Crystal record: HfTiSe4 (I-4m2)

HfTiSe4 was modelled from ZrTiO4 (I-4m2; itself made from TiO2 by substitution) by replacing Zr by Hf, then replacing O by Se.

Method
Structure relaxed by PBE in the program VASP. Relaxed separately: the machine-learned potential MACE-MPA-0.

Computing times, on virtual CPUs of a shared server
Method | k-points | One run
PBE (VASP) | 8×8×8 | 3.5 min on 2 CPUs
r2SCAN (VASP) | 8×8×8 | 5.3 min on 4 CPUs
MACE-MPA-0 | n/a | under 1 s on 1 CPU
One run is the wall time to compute the 6-atom cell from scratch, at fixed geometry with those k-points, plus any analysis of its bands, orbitals and charges, which differs between methods.

The cell's proportions changed by 22% as it relaxed. A machine-learned potential finds that this structure, once disturbed, distorts and gains at least 14 meV per atom.

Structure
The crystal is tetragonal (I-4m2). Its primitive cell in JSON:
{"lattice_angstrom": [[0.0, -5.2226, 0.0], [-5.2226, 0.0, 0.0], [2.6113, -2.6113, -5.5446]], "species": ["Se", "Se", "Se", "Se", "Ti", "Hf"], "fractional": [[0.9883, 0.5117, 0.0234], [0.2296, 0.7704, 0.5409], [0.5117, 0.9883, 0.9766], [0.7704, 0.2296, 0.4591], [0.0, 0.0, 0.0], [0.75, 0.75, 0.5]]}

Stability
At 0 K, MACE-MPA-0 finds it unstable, with imaginary vibration at the zone centre (down to 118i cm⁻¹).

Properties
Method | Formation energy (eV/atom) | Volume per atom (Å³)
PBE | −1.031 | 25.21
MACE-MPA-0 | −1.040 | 25.44

It has no band gap in PBE, and the states at the Fermi level are mainly Ti d and Se p.